Crystal record: In5NP3As (P1)

This crystal was derived from In5NP3As (Cm; itself made from InP by substitution) by rearranging the P and As atoms into a pattern of space group P1.

The geometry is from PBE (VASP, 520 eV cutoff). Values from the machine-learned potential PET-OMat-S follow a separate relaxation.

Computing times, on virtual CPUs of a shared server
Method | k-points | One run
PBE (VASP) | 3×3×3 | 3.6 min on 8 CPUs
PET-OMat-S | n/a | under 1 s on 1 CPU
One run is the wall time to compute the 20-atom cell from scratch, at fixed geometry with those k-points, plus any analysis of its bands, orbitals and charges, which differs between methods.

The formation energy's elemental references include orthorhombic P.

Property | Method and value
Formation energy (eV/atom) | PBE gives −0.098, PET-OMat-S gives −0.111
Volume per atom (Å³) | PBE gives 24.58, PET-OMat-S gives 24.57
Bulk modulus (GPa) | PET-OMat-S gives 62

It has no band gap in PBE.

At 0 K, PET-OMat-S finds no imaginary vibration in a supercell of 80 atoms.

The crystal is triclinic (P1). Its primitive cell in extended XYZ format, in Å:
20
Lattice="1.5738 -4.1068 -5.5662 1.5737 4.1064 -5.5659 9.1715 -2.0533 5.5998" pbc="T T T"
N 5.167 -2.051 -3.025
N 5.19 2.051 -3.017
P 4.105 0.003 -6.333
P 2.545 -0.003 -0.764
P 6.224 -0.001 0.271
P 9.051 -2.052 -1.977
P 7.495 -2.054 3.592
P 1.367 -2.053 -4.148
As 7.844 -0.001 -5.276
As 1.335 2.053 -4.142
In 0.055 0.043 -0.125
In 1.614 -0.043 -5.695
In 3.107 -2.056 -2.215
In 3.149 2.056 -2.171
In 5.478 -4.11 -4.119
In 5.445 0.003 -4.113
In 6.542 -2.014 -1.29
In 6.566 2.012 -1.284
In 7.964 0.001 2.153
In 9.673 -0.001 -3.365